Computed properties of C12H4F4Br2O2 (P-1)

C12H4F4Br2O2 was modelled from C12H4F4I2O2 (P-1) by replacing I by Br.

How was it computed?
Structure relaxed by r2SCAN+D3(BJ) in our DFT code. Also run on that structure: the hybrid HSE06+D3(BJ) (VASP). Relaxed separately: rVV10 (our DFT code).

Computing times, on virtual CPUs of a shared AMD EPYC server
Method | k-points | One run
r2SCAN+D3(BJ) (our DFT code) | 4×4×3 | 2.1 min on 1 CPU
rVV10 (our DFT code) | 4×4×3 | 90 s on 1 CPU
r2SCAN+D4 (VASP) | 4×4×3 | not given
HISS (our DFT code) | 2×2×1 | 2.2 min on 1 CPU
HSE06+D3(BJ) (VASP) | 3×3×2 | not given
One run is the wall time to compute the 24-atom cell from scratch, at fixed geometry with those k-points, plus any analysis of its bands, orbitals and charges, which differs between methods. Semilocal runs correct the energies, forces and stresses of HSE06+D3(BJ) (VASP) for a coarse k-mesh, and a single run's time leaves them out.

The formation energy's elemental references include the Br2 molecule and diamond-cubic C. The HSE06+D3(BJ) k-mesh is coarse, which can put its gap about 0.05 eV off.

Where are the atoms?
data_C12H4F4Br2O2
_symmetry_space_group_name_H-M 'P-1'
_symmetry_Int_Tables_number 2
_cell_length_a 5.699
_cell_length_b 5.878
_cell_length_c 9.494
_cell_angle_alpha 98.31
_cell_angle_beta 95.1
_cell_angle_gamma 99.53
loop_
_atom_site_label
_atom_site_fract_x
_atom_site_fract_y
_atom_site_fract_z
H1 0.7988 0.3659 0.0036
H2 0.8992 0.0641 0.1483
C1 0.3131 0.5701 0.42
C2 0.3942 0.3658 0.3721
C3 0.5781 0.2965 0.451
C4 0.5572 0.8278 0.0822
C5 0.6768 0.2045 0.0045
C6 0.7301 0.0433 0.0819
O1 0.6064 0.6786 0.1522
F1 0.2956 0.2311 0.2488
F2 0.6519 0.1003 0.3998
Br1 0.0535 0.6544 0.3177

What is known of its stability?
At 0 K, rVV10 finds no imaginary vibration at the zone centre.

What does the calculation predict?
Method | Band gap (eV) | Formation energy (eV/atom) | Volume per atom (Å³) | Bulk modulus (GPa)
r2SCAN+D3(BJ) | 1.33 | −0.435 | 12.84 | 11
HSE06+D3(BJ) | 2.27 | n/a | n/a | n/a
rVV10 | 1.03 | −0.459 | 12.73 | 13

In r2SCAN+D3(BJ) the gap is indirect; the valence edge is mainly C p and Br p; the conduction edge is mainly C p and O p.